Computed properties of GaBiAl2O6 (Pm)

GaBiAl2O6 was derived from GaAlO3 (Cm; itself made from Ga2O3 by substitution) by making a 2 + 2 superlattice of Ga and In (100) planes (on the ordered crystal's own axes), then replacing In by Bi.

VASP relaxed the cell in PBEsol, with PBE PAW potentials (O, Al, Ga_d, Bi_d), a 520 eV cutoff, Gaussian smearing of 0.02 eV. That geometry also served for the hybrid HSE06@PBE (GPAW).

Computing times, on virtual CPUs of a shared server
Method | k-points | One run
PBEsol (VASP) | 7×4×2 | not given
r2SCAN (GPAW) | 7×4×2 | 10 min on 8 CPUs
HSE06@PBE (GPAW) | 4×2×1 | 2.5 min on 4 CPUs
One run is the wall time to compute the 20-atom cell from scratch, at fixed geometry with those k-points, plus any analysis of its bands, orbitals and charges, which differs between methods.

An atom moved by 1.5 Å as the cell relaxed, so its bonds may not be those that it was built with. A machine-learned potential finds that this structure, once disturbed, distorts and gains at least 24 meV per atom. The HSE06@PBE k-mesh misses a band edge, which was reached by a step of 0.09 eV along the PBEsol bands. Spin-orbit coupling is left out of the properties listed below, though the crystal holds Bi.

The crystal is monoclinic (Pm). Its primitive cell in POSCAR format:
GaBiAl2O6
1.0
0 -3.1389 0
-5.839 0 0.1208
-2.6556 0 -12.2689
O Al Bi Ga
12 4 2 2
Direct
0.5 0.2969 0.9918
0 0.8379 0.4162
0 0.114 0.545
0.5 0.7706 0.0009
0.5 0.9234 0.7019
0 0.4648 0.1533
0 0.6301 0.8329
0.5 0.1446 0.3028
0 0.0494 0.8589
0.5 0.3869 0.4348
0.5 0.3996 0.6808
0 0.9847 0.1493
0.5 0.8699 0.8512
0 0.1891 0.3939
0.5 0.1947 0.5952
0 0.7577 0.0699
0 0.6798 0.6477
0.5 0.7395 0.3166
0.5 0.2442 0.1462
0 0.3222 0.9106

Property | Method and value
Band gap (eV) | PBEsol gives 2.35, HSE06@PBE gives 3.43
Formation energy (eV/atom) | PBEsol gives −2.229
Volume per atom (Å³) | PBEsol gives 11.29
Harmonic-mean electron mass (m_e) | PBEsol gives 3.219

In PBEsol the gap is indirect; the valence edge is mainly O p; the conduction edge is mainly O p and Bi p. The machine-learned potential SevenNet-0 has no result, as it relaxes the crystal to another structure.